Relaxed structures: Rb2Ag4S3

In Rb2Ag4S3, one S atom in 12 (site 2 of 3) was replaced by As or Se. All runs used one cell of 36 atoms, in which the atoms and the lattice relaxed.

Rb2Ag4S3 (started in C2/m), relaxed in HSE06:
{"group": "P-1", "cell": {"a": 4.341, "b": 9.326, "c": 11.935, "alpha": 107.96, "beta": 90.01, "gamma": 103.45}, "sites": [["Ag", "2i", 0.0891, 0.1781, 0.5897], ["Ag", "2i", 0.0909, 0.1819, 0.0064], ["Ag", "2i", 0.4816, 0.9635, 0.8669], ["Ag", "2i", 0.4892, 0.9783, 0.6253], ["Rb", "2i", 0.1682, 0.3363, 0.3416], ["Rb", "2i", 0.3114, 0.6227, 0.1577], ["S", "2i", 0.0324, 0.065, 0.774], ["S", "2i", 0.3495, 0.699, 0.895], ["S", "2i", 0.363, 0.7259, 0.4591]]}

As substituting for S (site 2 of 3) in Rb2Ag4S3 (C2/m), 1 in 12, relaxed in r2SCAN:
36
Lattice="-0.0033 -8.5996 0.0016 -9.096 -2.1533 0.0888 3.8582 4.3032 -11.3633" pbc="T T T"
Ag -3.707 -2.189 -11.207
Ag -3.719 2.193 -11.221
Ag -5.559 -4.303 -10.114
S -2.916 0.005 -10.148
S -2.951 -4.303 -10.003
Ag -5.386 -0.006 -9.71
Rb -0.234 2.157 -9.494
Rb -0.28 -2.157 -9.428
S 2.371 -4.375 -8.703
S 2.37 0.076 -8.708
Rb -3.503 -6.452 -7.43
Rb -3.515 -2.151 -7.428
Ag -6.403 -4.302 -7.227
Ag -6.453 -0.004 -6.95
Ag 0.749 -4.27 -6.586
Ag 0.746 -0.028 -6.594
S -0.438 -6.449 -6.128
S -0.458 -2.148 -6.093
S -4.834 -4.294 -5.231
S -4.772 -0.008 -5.085
Ag -5.91 -6.44 -4.642
Ag -5.947 -2.16 -4.635
Ag 1.278 -6.428 -4.311
Ag 1.254 -2.161 -4.262
Rb -1.745 -4.285 -3.894
Rb -1.705 -0.01 -3.867
S -7.57 -6.43 -2.517
S -7.588 -2.173 -2.519
Rb -5.094 -8.62 -1.69
Ag 0.208 -6.422 -1.661
Rb -5.069 -4.285 -1.748
Ag 0.231 -2.154 -1.487
S -2.318 -2.153 -1.214
As -2.254 -6.455 -1.002
Ag -1.611 -8.725 0.015
Ag -1.606 -4.183 0.007

As substituting for S (site 2 of 3) in Rb2Ag4S3 (C2/m), 1 in 12, relaxed in PBEsol:
36
Lattice="-0.0027 -8.4373 0.0007 -9.0191 -2.1121 0.0709 3.8052 4.2206 -11.1711" pbc="T T T"
Ag -3.725 -2.153 -11.034
Ag -3.734 2.155 -11.048
S -2.927 0.004 -10.012
Ag -5.547 -4.222 -9.91
S -2.957 -4.222 -9.856
Ag -5.365 -0.001 -9.556
Rb -0.277 -2.118 -9.281
Rb -0.218 2.117 -9.347
S 2.352 -4.292 -8.536
S 2.352 0.073 -8.539
Rb -3.485 -6.33 -7.325
Rb -3.497 -2.112 -7.321
Ag -6.363 -4.22 -7.084
Ag -6.394 -0.005 -6.833
Ag 0.741 -4.19 -6.466
Ag 0.741 -0.028 -6.473
S -0.456 -6.328 -6.04
S -0.479 -2.108 -5.998
S -4.775 -4.217 -5.146
S -4.722 -0.006 -4.996
Ag -5.886 -6.319 -4.589
Ag -5.905 -2.121 -4.587
Ag 1.243 -6.318 -4.244
Ag 1.222 -2.117 -4.198
Rb -1.735 -4.215 -3.828
Rb -1.702 -0.003 -3.804
S -7.527 -6.308 -2.512
S -7.537 -2.131 -2.515
Rb -5.066 -8.449 -1.672
Rb -5.039 -4.21 -1.733
Ag 0.205 -6.309 -1.618
Ag 0.225 -2.113 -1.464
S -2.298 -2.112 -1.211
As -2.244 -6.331 -0.99
Ag -1.561 -8.568 -0.011
Ag -1.558 -4.093 -0.013

As substituting for S (site 2 of 3) in Rb2Ag4S3 (C2/m), 1 in 12, relaxed in HSE06:
36
Lattice="-0.0005 -8.671 0.0027 -9.1312 -2.1682 0.1026 3.8882 4.3392 -11.4445" pbc="T T T"
Ag 2.189 -4.471 -11.353
Ag -3.623 -2.207 -11.304
Ag 2.188 0.151 -11.347
Ag -3.628 2.211 -11.302
Ag -5.559 -4.329 -10.224
S -2.94 0.002 -10.224
S -2.977 -4.334 -10.074
Ag -5.384 0.007 -9.722
Rb -0.277 -2.174 -9.501
Rb -0.246 2.176 -9.527
S 2.385 -4.416 -8.761
S 2.389 0.079 -8.764
Rb -3.517 -6.488 -7.459
Rb -3.533 -2.176 -7.457
Ag -6.42 -4.342 -7.28
Ag -6.486 0.004 -6.984
Ag 0.685 -4.309 -6.688
Ag 0.692 -0.027 -6.696
S -0.411 -6.507 -6.166
S -0.44 -2.165 -6.144
S -4.882 -4.317 -5.26
S -4.817 -0.01 -5.11
Ag -5.839 -6.487 -4.607
Ag -5.92 -2.176 -4.582
Ag 1.322 -6.453 -4.367
Ag 1.288 -2.201 -4.328
Rb -1.734 -4.322 -3.924
Rb -1.695 -0.015 -3.906
S -7.591 -6.487 -2.525
S -7.612 -2.189 -2.519
Rb -5.112 -8.685 -1.7
Ag 0.236 -6.507 -1.718
Rb -5.101 -4.323 -1.744
Ag 0.251 -2.171 -1.538
S -2.28 -2.168 -1.202
As -2.209 -6.498 -0.983

Se substituting for S (site 2 of 3) in Rb2Ag4S3 (C2/m), 1 in 12, relaxed in r2SCAN:
36
Lattice="-0.001 -8.6297 0.0003 -9.0672 -2.1585 0.0124 3.7512 4.3157 -11.2735" pbc="T T T"
Ag -3.755 -2.151 -11.167
Ag -3.77 2.151 -11.169
S -2.966 -4.317 -10.058
S -2.939 0.003 -10.052
Ag -5.496 -4.315 -9.816
Ag -5.449 -0.003 -9.755
Rb -0.258 2.161 -9.49
Rb -0.286 -2.162 -9.449
S 2.321 -4.322 -8.715
S 2.315 0.008 -8.718
Rb -3.538 -6.467 -7.42
Rb -3.547 -2.164 -7.419
Ag -6.501 -4.313 -7.064
Ag -6.51 -0.007 -7.032
Ag 0.68 -4.315 -6.563
Ag 0.66 -0.002 -6.574
S -0.474 -6.472 -6.098
S -0.473 -2.16 -6.095
S -4.855 -4.299 -5.172
S -4.833 -0.013 -5.167
Ag -5.94 -6.477 -4.693
Ag -6.02 -2.149 -4.68
Ag 1.185 -6.432 -4.218
Ag 1.204 -2.189 -4.227
Rb -1.78 -4.291 -3.867
Rb -1.766 -0.024 -3.866
S -7.611 -6.467 -2.531
S -7.648 -2.165 -2.535
Rb -5.083 -8.67 -1.778
Rb -5.084 -4.276 -1.78
Ag 0.201 -6.466 -1.476
Ag 0.157 -2.161 -1.486
Se -2.418 -6.473 -1.217
S -2.373 -2.159 -1.233
Ag -1.531 -8.693 -0.056
Ag -1.526 -4.254 -0.06

Se substituting for S (site 2 of 3) in Rb2Ag4S3 (C2/m), 1 in 12, relaxed in PBEsol:
36
Lattice="-0.0003 -8.4787 0.0004 -8.9865 -2.12 0.0013 3.704 4.24 -11.077" pbc="T T T"
Ag -3.753 -2.113 -10.984
Ag -3.767 2.115 -10.984
S -2.964 -4.241 -9.896
S -2.936 0.002 -9.893
Ag -5.464 -4.238 -9.647
Ag -5.416 0 -9.59
Rb -0.28 -2.123 -9.288
Rb -0.25 2.122 -9.33
S 2.293 0.006 -8.55
S 2.295 -4.247 -8.548
Rb -3.518 -6.353 -7.304
Rb -3.525 -2.125 -7.305
Ag -6.443 -4.238 -6.932
Ag -6.45 -0.001 -6.903
Ag 0.669 -4.237 -6.434
Ag 0.658 -0.001 -6.444
S -0.491 -6.358 -6.003
S -0.492 -2.121 -5.999
S -4.799 -4.234 -5.082
S -4.779 -0.005 -5.077
Ag -5.923 -6.365 -4.627
Ag -5.955 -2.112 -4.636
Ag 1.16 -6.344 -4.159
Ag 1.178 -2.13 -4.168
Rb -1.764 -4.215 -3.797
Rb -1.756 -0.024 -3.795
S -7.561 -6.355 -2.514
S -7.581 -2.127 -2.518
Rb -5.054 -8.515 -1.754
Rb -5.054 -4.205 -1.757
Ag 0.197 -6.353 -1.453
Ag 0.161 -2.122 -1.462
Se -2.397 -6.359 -1.197
S -2.339 -2.12 -1.209
Ag -1.499 -8.537 -0.056
Ag -1.495 -4.181 -0.059

Se substituting for S (site 2 of 3) in Rb2Ag4S3 (C2/m), 1 in 12, relaxed in HSE06:
36
Lattice="-0.0004 -8.7131 -0.0003 -9.0909 -2.1787 0.027 3.779 4.3564 -11.3492" pbc="T T T"
Ag -3.677 -2.17 -11.254
Ag -3.69 2.17 -11.248
S -3.001 -4.358 -10.143
S -2.971 0 -10.135
Ag -5.521 -4.355 -9.864
Ag -5.463 -0.004 -9.776
Rb -0.274 -2.181 -9.514
Rb -0.248 2.178 -9.547
S 2.339 -4.367 -8.764
S 2.334 0.009 -8.766
Rb -3.551 -6.528 -7.453
Rb -3.562 -2.187 -7.449
Ag -6.523 -4.357 -7.1
Ag -6.54 -0.003 -7.053
Ag 0.615 -4.354 -6.683
Ag 0.607 -0.005 -6.683
S -0.438 -6.536 -6.14
S -0.443 -2.18 -6.136
S -4.887 -4.342 -5.195
S -4.863 -0.014 -5.185
Ag -5.872 -6.54 -4.639
Ag -5.958 -2.171 -4.625
Ag 1.222 -6.49 -4.258
Ag 1.238 -2.215 -4.27
Rb -1.764 -4.335 -3.893
Rb -1.748 -0.02 -3.892
S -7.625 -6.528 -2.545
S -7.654 -2.188 -2.542
Rb -5.086 -8.747 -1.775
Rb -5.09 -4.325 -1.778
Ag 0.234 -6.534 -1.515
Ag 0.175 -2.176 -1.523
Se -2.372 -6.535 -1.192
S -2.339 -2.179 -1.217
Ag -1.615 -8.784 -0.026
Ag -1.612 -4.287 -0.029
